Relaxed structures: MgCd3ZnTe5

One point defect at a time was put into MgCd3ZnTe5: Zn-on-Cd antisite (site 1 of 3); Te vacancy (next to 3 Cd and 1 Mg); Zn-on-Te antisite (next to 3 Cd and 1 Zn). The perfect cell has 30 atoms. Its lattice was held, and the atoms relaxed.

MgCd3ZnTe5 (Cm), relaxed in r2SCAN (VASP):
{"group": "Cm", "cell": {"a": 7.894, "b": 4.558, "c": 18.851, "beta": 98.02}, "sites": [["Cd", "2a", 0.2021, 0, 0.606], ["Cd", "2a", 0.4003, 0, 0.2005], ["Cd", "2a", 0.4983, 0.5, 0.9947], ["Mg", "2a", 0.3009, 0.5, 0.4014], ["Te", "2a", 0.0489, 0, 0.1462], ["Te", "2a", 0.147, 0.5, 0.9409], ["Te", "2a", 0.252, 0, 0.7579], ["Te", "2a", 0.3504, 0.5, 0.551], ["Te", "2a", 0.4512, 0, 0.3523], ["Zn", "2a", 0.0989, 0.5, 0.7991]]}

A neutral Zn-on-Cd antisite (site 1 of 3) in MgCd3ZnTe5 (Cm), 30-atom cell, relaxed in r2SCAN (VASP):
30
Lattice="0 -7.8939 0 -6.8363 3.9469 0 2.2788 -1.3156 -18.6669" pbc="T T T"
Cd 0 -5.265 -18.557
Cd -2.276 -1.315 -18.557
Zn -4.551 2.628 -18.54
Te -4.556 -2.753 -17.632
Te 0.107 -2.572 -17.632
Te -2.381 1.375 -17.623
Zn -4.561 -2.657 -14.972
Zn 0.02 -2.615 -14.972
Zn -2.312 1.335 -14.957
Te -2.266 -3.933 -14.18
Te -4.563 -0.018 -14.18
Te -0.02 0.011 -14.179
Cd -2.274 -3.943 -11.334
Cd -4.559 -0.006 -11.334
Cd -0.004 0.003 -11.331
Te -0.001 -5.261 -10.283
Te -2.281 -1.315 -10.283
Te -4.556 2.63 -10.298
Mg 0 -5.256 -7.478
Mg -2.285 -1.319 -7.478
Mg -4.552 2.628 -7.489
Te -4.568 -2.639 -6.543
Te 0.002 -2.619 -6.543
Te -2.271 1.311 -6.544
Cd -4.587 -2.652 -3.696
Cd 0.004 -2.595 -3.696
Cd -2.245 1.296 -3.697
Te -2.275 -3.948 -2.724
Te -4.555 -0.002 -2.724
Te 0.003 -0.001 -2.554

A neutral Zn-on-Cd antisite (site 1 of 3) in MgCd3ZnTe5 (Cm), 30-atom cell, relaxed in PBEsol (VASP):
30
Lattice="0 -7.8306 0 -6.7815 3.9153 0 2.2605 -1.3051 -18.5114" pbc="T T T"
Cd -0.001 -5.219 -18.402
Cd -2.263 -1.305 -18.402
Zn -4.52 2.61 -18.376
Te -4.523 -2.725 -17.482
Te 0.098 -2.551 -17.482
Te -2.36 1.362 -17.482
Zn -4.524 -2.632 -14.838
Zn 0.018 -2.597 -14.838
Zn -2.279 1.316 -14.838
Te -2.247 -3.907 -14.071
Te -4.522 -0.016 -14.071
Te -0.015 0.009 -14.064
Cd -2.255 -3.912 -11.254
Cd -4.521 -0.006 -11.254
Cd -0.005 0.003 -11.244
Te 0 -5.217 -10.218
Te -2.263 -1.306 -10.218
Te -4.518 2.609 -10.236
Mg 0 -5.212 -7.42
Mg -2.268 -1.309 -7.42
Mg -4.514 2.606 -7.436
Te -4.532 -2.619 -6.469
Te 0.002 -2.596 -6.469
Te -2.252 1.3 -6.469
Cd -4.552 -2.632 -3.652
Cd 0.003 -2.573 -3.652
Cd -2.227 1.286 -3.652
Te -2.258 -3.916 -2.696
Te -4.519 -0.002 -2.696
Te 0.001 -0.001 -2.526

A neutral Te vacancy (next to 3 Cd and 1 Mg) in MgCd3ZnTe5 (Cm), 30-atom cell, relaxed in r2SCAN (VASP):
29
Lattice="0 -7.8939 0 -6.8363 3.9469 0 2.2788 -1.3156 -18.6669" pbc="T T T"
Cd 0.016 -5.252 -18.57
Cd -2.28 -1.334 -18.57
Cd 2.253 -1.301 -18.521
Te -2.281 1.317 -17.585
Te -4.558 -2.61 -17.496
Te -0.019 -2.642 -17.496
Zn -2.377 1.372 -14.927
Zn -0.047 -2.681 -14.799
Zn -4.538 -2.565 -14.799
Te -0.036 0.021 -14.161
Te -2.349 -3.969 -13.983
Te -4.574 0.072 -13.983
Cd -0.458 0.264 -11.404
Cd -2.804 -4.577 -11.069
Cd -4.275 0.77 -11.069
Te 0.055 -5.062 -10.387
Te -2.425 -1.463 -10.387
Mg 0.101 -5.322 -7.636
Mg -2.177 -1.373 -7.636
Mg -4.4 2.541 -7.563
Te -4.457 -2.72 -6.685
Te 0.127 -2.674 -6.685
Te -2.155 1.244 -6.64
Cd -4.506 -2.692 -3.807
Cd 0.079 -2.646 -3.807
Cd -2.223 1.283 -3.768
Te -2.207 -3.967 -2.769
Te -4.504 -0.052 -2.769
Te 0.051 -0.029 -2.731

A neutral Te vacancy (next to 3 Cd and 1 Mg) in MgCd3ZnTe5 (Cm), 30-atom cell, relaxed in PBEsol (VASP):
29
Lattice="0 -7.8306 0 -6.7815 3.9153 0 2.2605 -1.3051 -18.5114" pbc="T T T"
Cd 0.01 -5.205 -18.419
Cd -2.269 -1.321 -18.419
Cd 2.223 -1.284 -18.37
Te -2.273 1.312 -17.433
Te -4.529 -2.582 -17.331
Te -0.028 -2.618 -17.331
Zn -2.368 1.367 -14.79
Zn -0.053 -2.645 -14.65
Zn -4.517 -2.547 -14.65
Te -0.054 0.031 -14.039
Te -2.348 -3.937 -13.823
Te -4.546 0.086 -13.823
Cd -0.507 0.293 -11.31
Cd -2.787 -4.505 -10.937
Cd -4.273 0.751 -10.937
Te 0.034 -4.992 -10.294
Te -2.441 -1.449 -10.294
Mg -4.305 2.486 -7.778
Mg 0.131 -5.295 -7.535
Mg -2.131 -1.381 -7.535
Te -4.392 -2.77 -6.645
Te 0.203 -2.642 -6.645
Te -2.141 1.236 -6.579
Cd -4.461 -2.699 -3.796
Cd 0.107 -2.618 -3.796
Cd -2.215 1.279 -3.74
Te -2.168 -3.929 -2.746
Te -4.463 -0.074 -2.746
Te 0.048 -0.028 -2.707

A neutral Te vacancy (next to 3 Cd and 1 Mg) in MgCd3ZnTe5 (Cm), 30-atom cell, relaxed in LDA (CP2K):
29
Lattice="0 -7.7806 0 -6.7382 3.8903 0 2.2461 -1.2968 -18.4102" pbc="T T T"
Cd 0.01 -5.171 -18.318
Cd -2.255 -1.313 -18.318
Cd 2.207 -1.274 -18.266
Te -2.259 1.304 -17.33
Te -4.5 -2.563 -17.226
Te -0.03 -2.602 -17.226
Zn -2.352 1.358 -14.705
Zn -0.053 -2.627 -14.564
Zn -4.49 -2.53 -14.564
Te -0.052 0.03 -13.964
Te -2.336 -3.913 -13.744
Te -4.518 0.089 -13.744
Cd -0.455 0.263 -11.237
Cd -2.784 -4.479 -10.874
Cd -4.251 0.76 -10.874
Te 0.027 -4.957 -10.249
Te -2.432 -1.436 -10.249
Mg -4.276 2.469 -7.8
Mg 0.135 -5.268 -7.498
Mg -2.108 -1.373 -7.498
Te -4.359 -2.76 -6.607
Te 0.211 -2.626 -6.607
Te -2.134 1.232 -6.541
Cd -4.438 -2.682 -3.772
Cd 0.104 -2.596 -3.772
Cd -2.208 1.275 -3.716
Te -2.157 -3.9 -2.729
Te -4.439 -0.072 -2.729
Te 0.041 -0.024 -2.687

A neutral Zn-on-Te antisite (next to 3 Cd and 1 Zn) in MgCd3ZnTe5 (Cm), 30-atom cell, relaxed in r2SCAN (VASP):
30
Lattice="0 -7.8939 0 -6.8363 3.9469 0 2.2788 -1.3156 -18.6669" pbc="T T T"
Cd -0.19 -5.133 -18.42
Cd 2.071 -1.216 -18.42
Te -4.596 -2.468 -17.614
Te -2.44 1.267 -17.614
Zn -0.14 -2.55 -17.335
Zn -2.149 -6.645 -14.969
Zn -4.434 -2.71 -14.969
Zn 0.338 -2.826 -14.94
Te -2.129 -4.015 -14.25
Te 0.134 -0.096 -14.25
Te -4.323 -0.135 -14.069
Cd -2.218 -3.974 -11.397
Cd 0.054 -0.039 -11.397
Cd -4.482 -0.043 -11.24
Te -4.502 -5.271 -10.32
Te 0.035 -5.307 -10.32
Te -2.189 -1.367 -10.285
Mg -0.03 -5.25 -7.515
Mg -4.583 -5.243 -7.515
Mg -2.306 -1.3 -7.484
Te -2.306 -6.549 -6.569
Te -4.596 -2.622 -6.569
Te -0.032 -2.613 -6.578
Cd -2.374 -6.487 -3.721
Cd -4.684 -2.594 -3.721
Cd -0.162 -2.538 -3.739
Te -4.688 0.076 -2.824
Te -2.402 -3.853 -2.631
Te -0.143 0.06 -2.631
Cd -4.338 -0.127 -0.031

A neutral Zn-on-Te antisite (next to 3 Cd and 1 Zn) in MgCd3ZnTe5 (Cm), 30-atom cell, relaxed in PBEsol (VASP):
30
Lattice="0 -7.8306 0 -6.7815 3.9153 0 2.2605 -1.3051 -18.5114" pbc="T T T"
Cd -2.081 -1.409 -18.505
Cd -0.181 -5.068 -18.264
Cd 2.038 -1.224 -18.264
Te -4.558 -2.454 -17.477
Te -2.414 1.259 -17.477
Zn -0.113 -2.545 -17.216
Zn -4.418 -2.666 -14.851
Zn -2.161 1.244 -14.851
Zn 0.252 -2.756 -14.755
Te -2.141 -3.972 -14.144
Te 0.109 -0.075 -14.144
Te -4.334 -0.108 -13.983
Cd -2.204 -3.941 -11.316
Cd 0.051 -0.036 -11.316
Cd -4.45 -0.041 -11.174
Te 0.034 -5.262 -10.259
Te -4.468 -5.229 -10.259
Te -2.175 -1.355 -10.227
Mg -4.541 -5.205 -7.457
Mg -0.023 -5.21 -7.457
Mg -2.279 -1.294 -7.428
Te -2.281 -6.502 -6.497
Te -4.552 -2.604 -6.497
Te -0.022 -2.598 -6.497
Cd -2.32 -6.457 -3.676
Cd -4.61 -2.593 -3.676
Cd -0.125 -2.538 -3.682
Te -4.61 0.052 -2.773
Te -2.351 -3.845 -2.602
Te -0.106 0.043 -2.602

A neutral Zn-on-Te antisite (next to 3 Cd and 1 Zn) in MgCd3ZnTe5 (Cm), 30-atom cell, relaxed in LDA (CP2K):
30
Lattice="0 -7.7806 0 -6.7382 3.8903 0 2.2461 -1.2968 -18.4102" pbc="T T T"
Cd -2.052 -1.409 -18.384
Cd -0.162 -4.992 -18.147
Cd 1.997 -1.254 -18.147
Te -4.524 -2.457 -17.39
Te -2.38 1.256 -17.39
Zn -0.105 -2.533 -17.125
Zn -4.384 -2.65 -14.785
Zn -2.143 1.232 -14.785
Zn 0.242 -2.733 -14.69
Te -2.124 -3.948 -14.078
Te 0.111 -0.077 -14.078
Te -4.31 -0.105 -13.931
Cd -2.184 -3.912 -11.265
Cd 0.05 -0.043 -11.265
Cd -4.416 -0.044 -11.138
Te -4.435 -5.199 -10.221
Te 0.038 -5.23 -10.221
Te -2.162 -1.345 -10.172
Mg -0.03 -5.167 -7.424
Mg -2.284 -1.275 -7.367
Mg -4.524 2.61 -7.424
Te -2.274 -6.446 -6.445
Te -4.539 -2.588 -6.445
Te -0.033 -2.575 -6.449
Cd -2.302 -6.418 -3.636
Cd -4.577 -2.577 -3.636
Cd -0.124 -2.522 -3.646
Te -4.579 0.05 -2.741
Te -2.333 -3.822 -2.574
Te -0.102 0.041 -2.574
